Relaxed structures: Ga4PSb3

In Ga4PSb3, every Ga atom was replaced by Al or In. Each began in the structure of Ga4PSb3, and the atoms and the lattice relaxed within its symmetry.

Ga4PSb3 (Amm2), relaxed in r2SCAN:
{"group": "Amm2", "cell": {"a": 4.218, "b": 8.442, "c": 11.94}, "sites": [["Ga", "2b", 0.5, 0, 0.0002], ["Ga", "2b", 0.5, 0, 0.5125], ["Ga", "4d", 0, 0.2338, 0.7432], ["P", "2a", 0, 0, 0.6251], ["Sb", "2a", 0, 0, 0.1264], ["Sb", "4e", 0.5, 0.2495, 0.8747]]}

Al4PSb3 (Amm2), relaxed in r2SCAN:
{"group": "Amm2", "cell": {"a": 4.24, "b": 8.493, "c": 12.009}, "sites": [["Al", "2b", 0.5, 0, 0.5133], ["Al", "2b", 0.5, 0, 0.9999], ["Al", "4d", 0, 0.2331, 0.7429], ["P", "2a", 0, 0, 0.6244], ["Sb", "2a", 0, 0, 0.1271], ["Sb", "4e", 0.5, 0.2489, 0.3747]]}

In4PSb3 (Amm2), relaxed in r2SCAN:
{"group": "Amm2", "cell": {"a": 4.519, "b": 9.051, "c": 12.797}, "sites": [["In", "2b", 0.5, 0, 0.5121], ["In", "2b", 0.5, 0, 0.9999], ["In", "4d", 0, 0.2347, 0.7436], ["P", "2a", 0, 0, 0.6243], ["Sb", "2a", 0, 0, 0.127], ["Sb", "4e", 0.5, 0.2491, 0.3748]]}

In4PSb3 (Amm2), held on the lattice of Ga4PSb3, relaxed in r2SCAN:
{"group": "Amm2", "cell": {"a": 4.222, "b": 8.443, "c": 11.93}, "sites": [["In", "2b", 0.5, 0, 0.03], ["In", "2b", 0.5, 0, 0.4831], ["In", "4d", 0, 0.2038, 0.7402], ["P", "2a", 0, 0, 0.5946], ["Sb", "2a", 0, 0, 0.1617], ["Sb", "4e", 0.5, 0.2243, 0.8751]]}

In4PSb3 (Amm2), held on the lattice of Ga4PSb3, relaxed in PBEsol:
{"group": "Amm2", "cell": {"a": 4.209, "b": 8.416, "c": 11.879}, "sites": [["In", "2b", 0.5, 0, 0.0429], ["In", "2b", 0.5, 0, 0.4687], ["In", "4d", 0, 0.1923, 0.7375], ["P", "2a", 0, 0, 0.5829], ["Sb", "2a", 0, 0, 0.1784], ["Sb", "4e", 0.5, 0.2119, 0.876]]}
